Relaxed structures: W2CoIr

Biaxial strain was applied to W2CoIr in the (010) plane. Positive strain is tensile. Indices refer to the conventional cell of the ordered crystal (Pmma). The atoms and the rest of the lattice relaxed, so that the only stress is the imposed one.

W2CoIr (Pmma), relaxed in r2SCAN (VASP):
{"group": "Pmma", "cell": {"a": 4.394, "b": 10.79, "c": 4.726}, "sites": [["Co", "4k", 0.25, 0.1195, 0.3307], ["Ir", "4k", 0.25, 0.3691, 0.3222], ["W", "2e", 0.25, 0, 0.8168], ["W", "2f", 0.25, 0.5, 0.8265], ["W", "4k", 0.25, 0.2415, 0.8218]]}

W2CoIr (Pmma), relaxed in PBEsol (VASP):
{"group": "Pmma", "cell": {"a": 4.371, "b": 10.758, "c": 4.702}, "sites": [["Co", "4k", 0.25, 0.1197, 0.3301], ["Ir", "4k", 0.25, 0.3693, 0.3227], ["W", "2e", 0.25, 0, 0.8169], ["W", "2f", 0.25, 0.5, 0.8265], ["W", "4k", 0.25, 0.2416, 0.8219]]}

W2CoIr (Pmma), -0.75% biaxial strain in the (010) plane, relaxed in r2SCAN (VASP):
{"group": "Pmma", "cell": {"a": 4.361, "b": 10.844, "c": 4.69}, "sites": [["Co", "4k", 0.25, 0.1196, 0.3309], ["Ir", "4k", 0.25, 0.3692, 0.3219], ["W", "2e", 0.25, 0, 0.8166], ["W", "2f", 0.25, 0.5, 0.826], ["W", "4k", 0.25, 0.2407, 0.8212]]}

W2CoIr (Pmma), -0.75% biaxial strain in the (010) plane, relaxed in PBEsol (VASP):
{"group": "Pmma", "cell": {"a": 4.339, "b": 10.812, "c": 4.667}, "sites": [["Co", "4k", 0.25, 0.1198, 0.3302], ["Ir", "4k", 0.25, 0.3694, 0.3224], ["W", "2e", 0.25, 0, 0.8166], ["W", "2f", 0.25, 0.5, 0.8261], ["W", "4k", 0.25, 0.2409, 0.8213]]}

W2CoIr (Pmma), -1.5% biaxial strain in the (010) plane, relaxed in r2SCAN (VASP):
{"group": "Pmma", "cell": {"a": 4.328, "b": 10.907, "c": 4.655}, "sites": [["Co", "4k", 0.25, 0.1197, 0.331], ["Ir", "4k", 0.25, 0.3692, 0.3214], ["W", "2e", 0.25, 0, 0.8164], ["W", "2f", 0.25, 0.5, 0.8254], ["W", "4k", 0.25, 0.2398, 0.8205]]}

W2CoIr (Pmma), -1.5% biaxial strain in the (010) plane, relaxed in PBEsol (VASP):
{"group": "Pmma", "cell": {"a": 4.306, "b": 10.874, "c": 4.632}, "sites": [["Co", "4k", 0.25, 0.1199, 0.3303], ["Ir", "4k", 0.25, 0.3693, 0.3218], ["W", "2e", 0.25, 0, 0.8162], ["W", "2f", 0.25, 0.5, 0.8255], ["W", "4k", 0.25, 0.2401, 0.8206]]}

W2CoIr (Pmma), -2.25% biaxial strain in the (010) plane, relaxed in r2SCAN (VASP):
{"group": "Pmma", "cell": {"a": 4.295, "b": 10.975, "c": 4.619}, "sites": [["Co", "4k", 0.25, 0.1197, 0.3309], ["Ir", "4k", 0.25, 0.3691, 0.3207], ["W", "2e", 0.25, 0, 0.8159], ["W", "2f", 0.25, 0.5, 0.8247], ["W", "4k", 0.25, 0.2389, 0.8197]]}

W2CoIr (Pmma), -2.25% biaxial strain in the (010) plane, relaxed in PBEsol (VASP):
{"group": "Pmma", "cell": {"a": 4.273, "b": 10.943, "c": 4.596}, "sites": [["Co", "4k", 0.25, 0.1199, 0.3301], ["Ir", "4k", 0.25, 0.3692, 0.3211], ["W", "2e", 0.25, 0, 0.8156], ["W", "2f", 0.25, 0.5, 0.8248], ["W", "4k", 0.25, 0.2392, 0.8198]]}

W2CoIr (Pmma), -2.25% biaxial strain in the (010) plane, other dimensions held, relaxed in r2SCAN (VASP):
{"group": "Pmma", "cell": {"a": 4.295, "b": 10.79, "c": 4.619}, "sites": [["Co", "4k", 0.25, 0.1195, 0.3316], ["Ir", "4k", 0.25, 0.369, 0.3216], ["W", "2e", 0.25, 0, 0.8164], ["W", "2f", 0.25, 0.5, 0.8254], ["W", "4k", 0.25, 0.2395, 0.8205]]}

W2CoIr (Pmma), -2.25% biaxial strain in the (010) plane, other dimensions held, relaxed in PBEsol (VASP):
{"group": "Pmma", "cell": {"a": 4.273, "b": 10.758, "c": 4.596}, "sites": [["Co", "4k", 0.25, 0.1197, 0.3309], ["Ir", "4k", 0.25, 0.3692, 0.322], ["W", "2e", 0.25, 0, 0.8163], ["W", "2f", 0.25, 0.5, 0.8254], ["W", "4k", 0.25, 0.2398, 0.8206]]}
